Relaxed structures: Au5Cu4

The outermost plane of Au on both faces of a (001) film of Au5Cu4 was replaced by Li, Zn or Ag. The film has 36 atoms in its cell. They relaxed, at the in-plane lattice that an earlier step gave it.

A (001) film of Au5Cu4, about 7 Å thick, relaxed in PBEsol:
36
Lattice="8.5032 0 0 0 8.5032 0 0 0 18.4559" pbc="T T F"
Au 4.252 1.496 6.485
Au 1.496 4.252 6.485
Au 4.252 4.252 6.515
Au 7.007 4.252 6.485
Au 4.252 7.007 6.485
Cu 1.615 1.615 6.642
Cu 6.888 1.615 6.642
Cu 1.615 6.888 6.642
Cu 6.888 6.888 6.642
Au 0 0 7.996
Au 2.75 0 8.31
Au 5.753 0 8.31
Au 0 2.75 8.31
Au 0 5.753 8.31
Cu 2.884 2.884 8.372
Cu 5.619 2.884 8.372
Cu 2.884 5.619 8.372
Cu 5.619 5.619 8.372
Cu 1.368 1.368 10.083
Cu 7.135 1.368 10.083
Au 4.252 1.501 10.146
Au 1.501 4.252 10.146
Au 7.002 4.252 10.146
Au 4.252 7.002 10.146
Cu 1.368 7.135 10.083
Cu 7.135 7.135 10.083
Au 4.252 4.252 10.46
Cu 2.636 2.636 11.814
Cu 5.867 2.636 11.814
Cu 2.636 5.867 11.814
Cu 5.867 5.867 11.814
Au 0 0 11.941
Au 2.756 0 11.971
Au 5.747 0 11.971
Au 0 2.756 11.971
Au 0 5.747 11.971

A (001) film of Au5Cu4, about 7 Å thick, relaxed in r2SCAN:
36
Lattice="8.5032 0 0 0 8.5032 0 0 0 18.4559" pbc="T T F"
Au 4.252 1.482 6.419
Au 1.482 4.252 6.419
Au 7.021 4.252 6.419
Au 4.252 7.021 6.419
Au 4.252 4.252 6.469
Cu 1.618 1.618 6.598
Cu 6.886 1.618 6.598
Cu 1.618 6.886 6.598
Cu 6.886 6.886 6.598
Au 0 0 7.938
Au 2.743 0 8.302
Au 5.761 0 8.302
Au 0 2.743 8.302
Cu 2.887 2.887 8.346
Cu 5.617 2.887 8.346
Cu 2.887 5.617 8.346
Cu 5.617 5.617 8.346
Au 0 5.761 8.302
Cu 1.365 1.365 10.11
Cu 7.138 1.365 10.11
Cu 1.365 7.138 10.11
Cu 7.138 7.138 10.11
Au 4.252 1.509 10.154
Au 1.509 4.252 10.154
Au 6.994 4.252 10.154
Au 4.252 6.994 10.154
Au 4.252 4.252 10.517
Cu 2.634 2.634 11.857
Cu 5.869 2.634 11.857
Cu 2.634 5.869 11.857
Cu 5.869 5.869 11.857
Au 0 0 11.987
Au 2.77 0 12.037
Au 5.734 0 12.037
Au 0 2.77 12.037
Au 0 5.734 12.037

A (001) film of Au5Cu4, about 7 Å thick, with Li for the outermost Au, relaxed in PBEsol (doubtful: the result may have an error that comes from the set-up or the analysis):
36
Lattice="8.5032 0 0 0 8.5032 0 0 0 18.4862" pbc="T T F"
Li 4.252 1.431 6.534
Li 1.431 4.252 6.534
Li 7.072 4.252 6.534
Li 4.252 7.072 6.534
Cu 1.253 1.253 6.773
Cu 7.25 1.253 6.773
Cu 1.253 7.25 6.773
Cu 7.25 7.25 6.773
Li 4.252 4.252 6.944
Cu 2.693 2.693 8.248
Cu 5.811 2.693 8.248
Cu 2.693 5.811 8.248
Cu 5.811 5.811 8.248
Au 2.844 0 8.258
Au 5.659 0 8.258
Au 0 2.844 8.258
Au 0 5.659 8.258
Au 0 0 8.885
Au 4.252 4.252 9.601
Au 4.252 1.407 10.228
Cu 1.559 1.559 10.238
Cu 6.944 1.559 10.238
Au 1.407 4.252 10.228
Au 7.096 4.252 10.228
Cu 1.559 6.944 10.238
Cu 6.944 6.944 10.238
Au 4.252 7.096 10.228
Li 0 0 11.542
Cu 2.998 2.998 11.713
Cu 5.505 2.998 11.713
Cu 2.998 5.505 11.713
Cu 5.505 5.505 11.713
Li 2.821 0 11.952
Li 5.682 0 11.952
Li 0 2.821 11.952
Li 0 5.682 11.952

A (001) film of Au5Cu4, about 7 Å thick, with Li for the outermost Au, relaxed in r2SCAN (doubtful: the result may have an error that comes from the set-up or the analysis):
36
Lattice="8.5032 0 0 0 8.5032 0 0 0 18.4862" pbc="T T F"
Li 4.252 1.429 6.486
Li 1.429 4.252 6.486
Li 7.074 4.252 6.486
Li 4.252 7.074 6.486
Cu 1.25 1.25 6.736
Cu 7.253 1.25 6.736
Cu 1.25 7.253 6.736
Cu 7.253 7.253 6.736
Li 4.252 4.252 6.917
Au 2.848 0 8.229
Au 5.655 0 8.229
Cu 2.689 2.689 8.22
Cu 5.814 2.689 8.22
Au 0 2.848 8.229
Au 0 5.655 8.229
Cu 2.689 5.814 8.22
Cu 5.814 5.814 8.22
Au 0 0 8.915
Au 4.252 4.252 9.572
Au 4.252 1.404 10.257
Cu 1.562 1.562 10.267
Cu 6.941 1.562 10.267
Au 1.404 4.252 10.257
Au 7.1 4.252 10.257
Cu 1.562 6.941 10.267
Cu 6.941 6.941 10.267
Au 4.252 7.1 10.257
Li 0 0 11.569
Cu 3.001 3.001 11.75
Cu 5.502 3.001 11.75
Cu 3.001 5.502 11.75
Cu 5.502 5.502 11.75
Li 2.823 0 12.001
Li 5.68 0 12.001
Li 0 2.823 12.001
Li 0 5.68 12.001

A (001) film of Au5Cu4, about 7 Å thick, with Zn for the outermost Au, relaxed in PBEsol:
36
Lattice="8.5032 0 0 0 8.5032 0 0 0 18.4862" pbc="T T F"
Zn 4.252 1.693 6.731
Cu 1.766 1.766 6.735
Cu 6.737 1.766 6.735
Zn 1.693 4.252 6.731
Zn 6.811 4.252 6.731
Cu 1.766 6.737 6.735
Cu 6.737 6.737 6.735
Zn 4.252 6.811 6.731
Zn 4.252 4.252 6.844
Au 0 0 7.814
Au 2.841 0 8.194
Au 5.663 0 8.194
Au 0 2.841 8.194
Au 0 5.663 8.194
Cu 2.927 2.927 8.592
Cu 5.576 2.927 8.592
Cu 2.927 5.576 8.592
Cu 5.576 5.576 8.592
Cu 1.325 1.325 9.894
Cu 7.179 1.325 9.894
Cu 1.325 7.179 9.894
Cu 7.179 7.179 9.894
Au 4.252 1.411 10.292
Au 1.411 4.252 10.292
Au 7.092 4.252 10.292
Au 4.252 7.092 10.292
Au 4.252 4.252 10.672
Zn 0 0 11.642
Zn 2.559 0 11.755
Zn 5.944 0 11.755
Cu 2.486 2.486 11.751
Cu 6.018 2.486 11.751
Zn 0 2.559 11.755
Zn 0 5.944 11.755
Cu 2.486 6.018 11.751
Cu 6.018 6.018 11.751

A (001) film of Au5Cu4, about 7 Å thick, with Zn for the outermost Au, relaxed in r2SCAN:
36
Lattice="8.5032 0 0 0 8.5032 0 0 0 18.4862" pbc="T T F"
Zn 4.252 1.685 6.686
Cu 1.777 1.777 6.689
Cu 6.726 1.777 6.689
Zn 1.685 4.252 6.686
Zn 6.818 4.252 6.686
Cu 1.777 6.726 6.689
Cu 6.726 6.726 6.689
Zn 4.252 6.818 6.686
Zn 4.252 4.252 6.808
Au 0 0 7.759
Au 2.832 0 8.175
Au 5.672 0 8.175
Au 0 2.832 8.175
Au 0 5.672 8.175
Cu 2.929 2.929 8.573
Cu 5.574 2.929 8.573
Cu 2.929 5.574 8.573
Cu 5.574 5.574 8.573
Cu 1.323 1.323 9.913
Cu 7.181 1.323 9.913
Cu 1.323 7.181 9.913
Cu 7.181 7.181 9.913
Au 4.252 1.42 10.311
Au 1.42 4.252 10.311
Au 7.083 4.252 10.311
Au 4.252 7.083 10.311
Au 4.252 4.252 10.727
Zn 0 0 11.678
Zn 2.566 0 11.8
Zn 5.937 0 11.8
Cu 2.475 2.475 11.797
Cu 6.028 2.475 11.797
Zn 0 2.566 11.8
Zn 0 5.937 11.8
Cu 2.475 6.028 11.797
Cu 6.028 6.028 11.797

A (001) film of Au5Cu4, about 7 Å thick, with Ag for the outermost Au, relaxed in PBEsol (doubtful: the result may have an error that comes from the set-up or the analysis):
36
Lattice="8.5032 0 0 0 8.5032 0 0 0 18.4862" pbc="T T F"
Ag 4.252 1.517 6.465
Ag 1.517 4.252 6.465
Ag 6.987 4.252 6.465
Ag 4.252 6.987 6.465
Ag 4.252 4.252 6.596
Cu 1.546 1.546 6.695
Cu 6.957 1.546 6.695
Cu 1.546 6.957 6.695
Cu 6.957 6.957 6.695
Au 0 0 8.215
Au 2.792 0 8.298
Au 5.711 0 8.298
Au 0 2.792 8.298
Au 0 5.711 8.298
Cu 2.846 2.846 8.382
Cu 5.657 2.846 8.382
Cu 2.846 5.657 8.382
Cu 5.657 5.657 8.382
Cu 1.405 1.405 10.104
Cu 7.098 1.405 10.104
Cu 1.405 7.098 10.104
Cu 7.098 7.098 10.104
Au 4.252 1.46 10.188
Au 1.46 4.252 10.188
Au 7.044 4.252 10.188
Au 4.252 7.044 10.188
Au 4.252 4.252 10.271
Cu 2.706 2.706 11.791
Cu 5.798 2.706 11.791
Cu 2.706 5.798 11.791
Cu 5.798 5.798 11.791
Ag 0 0 11.89
Ag 2.735 0 12.022
Ag 5.768 0 12.022
Ag 0 2.735 12.022
Ag 0 5.768 12.022

A (001) film of Au5Cu4, about 7 Å thick, with Ag for the outermost Au, relaxed in r2SCAN (doubtful: the result may have an error that comes from the set-up or the analysis):
36
Lattice="8.5032 0 0 0 8.5032 0 0 0 18.4862" pbc="T T F"
Ag 4.252 1.509 6.392
Ag 1.509 4.252 6.392
Ag 6.994 4.252 6.392
Ag 4.252 6.994 6.392
Ag 4.252 4.252 6.54
Cu 1.537 1.537 6.658
Cu 6.967 1.537 6.658
Cu 1.537 6.967 6.658
Cu 6.967 6.967 6.658
Au 0 0 8.227
Au 2.793 0 8.281
Au 5.71 0 8.281
Au 0 2.793 8.281
Au 0 5.71 8.281
Cu 2.844 2.844 8.355
Cu 5.66 2.844 8.355
Cu 2.844 5.66 8.355
Cu 5.66 5.66 8.355
Cu 1.408 1.408 10.131
Cu 7.095 1.408 10.131
Cu 1.408 7.095 10.131
Cu 7.095 7.095 10.131
Au 4.252 1.459 10.205
Au 1.459 4.252 10.205
Au 7.045 4.252 10.205
Au 4.252 7.045 10.205
Au 4.252 4.252 10.259
Cu 2.715 2.715 11.828
Cu 5.788 2.715 11.828
Cu 2.715 5.788 11.828
Cu 5.788 5.788 11.828
Ag 0 0 11.946
Ag 2.742 0 12.095
Ag 5.761 0 12.095
Ag 0 2.742 12.095
Ag 0 5.761 12.095
